Y4AgHg2In (R-3m)

The starting structure is that of Ba2HgCd (Fm-3m), with Cd replaced by equal parts of Ag and In and Ba replaced by Y in one ordered arrangement.

We optimised the atoms and lattice with plane-wave r2SCAN in our DFT code, keeping the symmetry. For comparison we relaxed it with PBEsol (our DFT code) and the machine-learned potential PET-OMat-S.

Computing times, on virtual CPUs of a shared Intel Xeon (Granite Rapids) server
Method | k-points | One run
r2SCAN (our DFT code) | 9×9×9 | 3.8 min on 2 CPUs
r2SCAN (VASP) | 9×9×9 | not given
PBEsol (our DFT code) | 9×9×9 | 3.6 min on 1 CPU
r2SCAN+D3(BJ)-ATM (our DFT code) | 9×9×9 | 4.1 min on 2 CPUs
PET-OMat-S | n/a | under 1 s on 1 CPU
One run is the wall time to compute the 8-atom cell from scratch, at fixed geometry with those k-points, plus any analysis of its bands, orbitals and charges, which differs between methods.

The density of states is a broadened average over interpolated bands, and can be 20% or more from the value at the Fermi level itself. The k-mesh alone can make changes of about 3% in the density of states, so its trend here is hardly resolved.

data_Y4AgHg2In
_symmetry_space_group_name_H-M 'R-3m'
_symmetry_Int_Tables_number 166
_cell_length_a 5.232
_cell_length_b 5.232
_cell_length_c 25.699
_cell_angle_alpha 90
_cell_angle_beta 90
_cell_angle_gamma 120
loop_
_atom_site_label
_atom_site_fract_x
_atom_site_fract_y
_atom_site_fract_z
Y1 0 0 0.3777
Y2 0 0 0.1273
Ag1 0 0 0.5
In1 0 0 0
Hg1 0 0 0.2492

Property | r2SCAN | PBEsol | PET-OMat-S
Formation energy (eV/atom) | −0.543 | −0.526 | −0.467
Volume per atom (Å³) | 25.39 | 24.52 | 25.70
Bulk modulus (GPa) | n/a | 72 | 59
Density of states at E_F (states/eV per atom) | 0.75 | 1.04 | n/a
Shear modulus (GPa) | n/a | 27 | 21
Debye temperature from elasticity (K) | n/a | 208 | 185
Highest phonon at Γ (cm⁻¹) | n/a | 145 | 137

It has no band gap in r2SCAN.

At 0 K, PBEsol finds no imaginary vibration at the zone centre.